Relaxed structures: Ba2ZnAsSb

In Ba2ZnAsSb, a fraction x of the Ba atoms was replaced by Sr. Every composition used one cell of 10 atoms with 4 of these sites, and the atoms and the lattice relaxed.

Ba2ZnAsSb (P21/m), relaxed in LDA (VASP):
{"group": "P2_1/m", "cell": {"a": 7.601, "b": 4.555, "c": 9.757, "beta": 105.77}, "sites": [["As", "2e", 0.1673, 0.25, 0.1706], ["Ba", "2e", 0.1934, 0.75, 0.4001], ["Ba", "2e", 0.2436, 0.75, 0.9651], ["Sb", "2e", 0.3257, 0.25, 0.6918], ["Zn", "2e", 0.4839, 0.25, 0.268]]}

Ba2ZnAsSb (P21/m), relaxed in rev-vdW-DF2 (CP2K):
{"group": "P2_1/m", "cell": {"a": 7.858, "b": 4.694, "c": 10.106, "beta": 106.7}, "sites": [["As", "2e", 0.1743, 0.25, 0.173], ["Ba", "2e", 0.1967, 0.75, 0.3987], ["Ba", "2e", 0.2386, 0.75, 0.967], ["Sb", "2e", 0.3139, 0.25, 0.6949], ["Zn", "2e", 0.4921, 0.25, 0.2636]]}

Ba3SrZn2As2Sb2 (Pm), relaxed in PBEsol (our DFT code):
{"group": "Pm", "cell": {"a": 7.738, "b": 4.551, "c": 9.64, "beta": 105.55}, "sites": [["As", "1a", 0.1623, 0, 0.181], ["As", "1b", 0.8299, 0.5, 0.828], ["Ba", "1a", 0.7577, 0, 0.0387], ["Ba", "1a", 0.8191, 0, 0.5959], ["Ba", "1b", 0.2374, 0.5, 0.967], ["Sb", "1a", 0.3239, 0, 0.6852], ["Sb", "1b", 0.666, 0.5, 0.3073], ["Sr", "1b", 0.2098, 0.5, 0.3997], ["Zn", "1a", 0.4764, 0, 0.2721], ["Zn", "1b", 0.5174, 0.5, 0.725]]}

Ba3SrZn2As2Sb2 (Pm), relaxed in LDA (VASP):
{"group": "Pm", "cell": {"a": 7.572, "b": 4.517, "c": 9.567, "beta": 105.39}, "sites": [["As", "1a", 0.1623, 0, 0.1793], ["As", "1b", 0.831, 0.5, 0.8302], ["Ba", "1a", 0.7537, 0, 0.0382], ["Ba", "1a", 0.8193, 0, 0.5975], ["Ba", "1b", 0.2426, 0.5, 0.9676], ["Sb", "1a", 0.3216, 0, 0.6818], ["Sb", "1b", 0.6714, 0.5, 0.3105], ["Sr", "1b", 0.2029, 0.5, 0.3982], ["Zn", "1a", 0.4797, 0, 0.275], ["Zn", "1b", 0.5155, 0.5, 0.7218]]}

BaSrZnAsSb (Pm), relaxed in PBEsol (our DFT code):
{"group": "Pm", "cell": {"a": 7.623, "b": 4.513, "c": 9.602, "beta": 105.53}, "sites": [["As", "1a", 0.1669, 0, 0.182], ["As", "1b", 0.8244, 0.5, 0.8371], ["Ba", "1a", 0.8078, 0, 0.6008], ["Ba", "1b", 0.2411, 0.5, 0.9686], ["Sb", "1a", 0.3137, 0, 0.6827], ["Sb", "1b", 0.6828, 0.5, 0.2988], ["Sr", "1a", 0.7718, 0, 0.0403], ["Sr", "1b", 0.196, 0.5, 0.3985], ["Zn", "1a", 0.4862, 0, 0.2637], ["Zn", "1b", 0.5094, 0.5, 0.7275]]}

BaSrZnAsSb (Pm), relaxed in r2SCAN (our DFT code):
{"group": "Pm", "cell": {"a": 7.761, "b": 4.552, "c": 9.819, "beta": 106.35}, "sites": [["As", "1a", 0.1759, 0, 0.1844], ["As", "1b", 0.8174, 0.5, 0.8362], ["Ba", "1a", 0.8037, 0, 0.6024], ["Ba", "1b", 0.2368, 0.5, 0.9682], ["Sb", "1a", 0.3104, 0, 0.6831], ["Sb", "1b", 0.6869, 0.5, 0.296], ["Sr", "1a", 0.7794, 0, 0.0417], ["Sr", "1b", 0.1931, 0.5, 0.397], ["Zn", "1a", 0.4919, 0, 0.26], ["Zn", "1b", 0.5045, 0.5, 0.731]]}

BaSrZnAsSb (Pm), relaxed in LDA (VASP):
{"group": "Pm", "cell": {"a": 7.501, "b": 4.477, "c": 9.501, "beta": 105.27}, "sites": [["As", "1a", 0.1657, 0, 0.1813], ["As", "1b", 0.8252, 0.5, 0.8383], ["Ba", "1a", 0.8078, 0, 0.6008], ["Ba", "1b", 0.2443, 0.5, 0.9686], ["Sb", "1a", 0.3131, 0, 0.6811], ["Sb", "1b", 0.6838, 0.5, 0.3], ["Sr", "1a", 0.7696, 0, 0.0407], ["Sr", "1b", 0.1948, 0.5, 0.3987], ["Zn", "1a", 0.4868, 0, 0.2647], ["Zn", "1b", 0.509, 0.5, 0.7257]]}

BaSrZnAsSb (Pm), relaxed in rev-vdW-DF2 (CP2K):
{"group": "Pm", "cell": {"a": 7.733, "b": 4.603, "c": 9.794, "beta": 105.83}, "sites": [["As", "1a", 0.1709, 0, 0.1837], ["As", "1b", 0.8208, 0.5, 0.8389], ["Ba", "1a", 0.8047, 0, 0.6028], ["Ba", "1b", 0.2426, 0.5, 0.9697], ["Sb", "1a", 0.3042, 0, 0.6805], ["Sb", "1b", 0.6933, 0.5, 0.298], ["Sr", "1a", 0.7749, 0, 0.0404], ["Sr", "1b", 0.1916, 0.5, 0.3965], ["Zn", "1a", 0.4926, 0, 0.2633], ["Zn", "1b", 0.5045, 0.5, 0.7262]]}

BaSr3Zn2As2Sb2 (Pm), relaxed in HSE06 (our DFT code):
{"group": "Pm", "cell": {"a": 7.778, "b": 4.514, "c": 9.628, "beta": 106.48}, "sites": [["As", "1a", 0.179, 0, 0.1745], ["As", "1b", 0.825, 0.5, 0.8165], ["Ba", "1a", 0.763, 0, 0.0338], ["Sb", "1a", 0.3077, 0, 0.6931], ["Sb", "1b", 0.6917, 0.5, 0.3169], ["Sr", "1a", 0.8242, 0, 0.6025], ["Sr", "1b", 0.1878, 0.5, 0.3942], ["Sr", "1b", 0.2202, 0.5, 0.9633], ["Zn", "1a", 0.4941, 0, 0.2778], ["Zn", "1b", 0.5073, 0.5, 0.7274]]}

BaSr3Zn2As2Sb2 (Pm), relaxed in PBEsol (our DFT code):
{"group": "Pm", "cell": {"a": 7.561, "b": 4.479, "c": 9.431, "beta": 105.43}, "sites": [["As", "1a", 0.1719, 0, 0.1714], ["As", "1b", 0.8328, 0.5, 0.8197], ["Ba", "1a", 0.7545, 0, 0.0333], ["Sb", "1a", 0.3114, 0, 0.69], ["Sb", "1b", 0.6875, 0.5, 0.3195], ["Sr", "1a", 0.8191, 0, 0.6011], ["Sr", "1b", 0.1921, 0.5, 0.3956], ["Sr", "1b", 0.2294, 0.5, 0.9637], ["Zn", "1a", 0.489, 0, 0.2817], ["Zn", "1b", 0.5122, 0.5, 0.724]]}

BaSr3Zn2As2Sb2 (Pm), relaxed in r2SCAN (our DFT code):
{"group": "Pm", "cell": {"a": 7.713, "b": 4.513, "c": 9.645, "beta": 106.47}, "sites": [["As", "1a", 0.1795, 0, 0.174], ["As", "1b", 0.8246, 0.5, 0.8164], ["Ba", "1a", 0.7602, 0, 0.0333], ["Sb", "1a", 0.3077, 0, 0.6934], ["Sb", "1b", 0.6912, 0.5, 0.3169], ["Sr", "1a", 0.8188, 0, 0.6016], ["Sr", "1b", 0.1945, 0.5, 0.3951], ["Sr", "1b", 0.2224, 0.5, 0.9635], ["Zn", "1a", 0.4946, 0, 0.2762], ["Zn", "1b", 0.5066, 0.5, 0.7294]]}

BaSr3Zn2As2Sb2 (Pm), relaxed in LDA (VASP):
{"group": "Pm", "cell": {"a": 7.423, "b": 4.445, "c": 9.319, "beta": 104.89}, "sites": [["As", "1a", 0.1711, 0, 0.1697], ["As", "1b", 0.8344, 0.5, 0.8211], ["Ba", "1a", 0.7507, 0, 0.0337], ["Sb", "1a", 0.3113, 0, 0.6875], ["Sb", "1b", 0.6881, 0.5, 0.3225], ["Sr", "1a", 0.8196, 0, 0.6014], ["Sr", "1b", 0.1912, 0.5, 0.3952], ["Sr", "1b", 0.2322, 0.5, 0.9626], ["Zn", "1a", 0.489, 0, 0.2852], ["Zn", "1b", 0.5123, 0.5, 0.7212]]}

Sr2ZnAsSb (P21/m), relaxed in PBEsol (our DFT code):
{"group": "P2_1/m", "cell": {"a": 7.552, "b": 4.439, "c": 9.304, "beta": 106.0}, "sites": [["As", "2e", 0.1685, 0.25, 0.1752], ["Sb", "2e", 0.3084, 0.25, 0.696], ["Sr", "2e", 0.1887, 0.75, 0.3995], ["Sr", "2e", 0.2332, 0.75, 0.9687], ["Zn", "2e", 0.4897, 0.25, 0.268]]}

Sr2ZnAsSb (P21/m), relaxed in r2SCAN (our DFT code):
{"group": "P2_1/m", "cell": {"a": 7.697, "b": 4.473, "c": 9.494, "beta": 107.06}, "sites": [["As", "2e", 0.1765, 0.25, 0.1777], ["Sb", "2e", 0.3051, 0.25, 0.6986], ["Sr", "2e", 0.1885, 0.75, 0.3986], ["Sr", "2e", 0.227, 0.75, 0.9682], ["Zn", "2e", 0.495, 0.25, 0.2634]]}

Sr2ZnAsSb (P21/m), relaxed in LDA (VASP):
{"group": "P2_1/m", "cell": {"a": 7.437, "b": 4.403, "c": 9.193, "beta": 105.76}, "sites": [["As", "2e", 0.1666, 0.25, 0.1749], ["Sb", "2e", 0.3084, 0.25, 0.6955], ["Sr", "2e", 0.1887, 0.75, 0.4003], ["Sr", "2e", 0.236, 0.75, 0.9692], ["Zn", "2e", 0.4895, 0.25, 0.2693]]}

Sr2ZnAsSb (P21/m), relaxed in rev-vdW-DF2 (CP2K):
{"group": "P2_1/m", "cell": {"a": 7.684, "b": 4.514, "c": 9.453, "beta": 106.64}, "sites": [["As", "2e", 0.1709, 0.25, 0.1767], ["Sb", "2e", 0.2998, 0.25, 0.6982], ["Sr", "2e", 0.1892, 0.75, 0.3994], ["Sr", "2e", 0.2318, 0.75, 0.9705], ["Zn", "2e", 0.4941, 0.25, 0.2655]]}
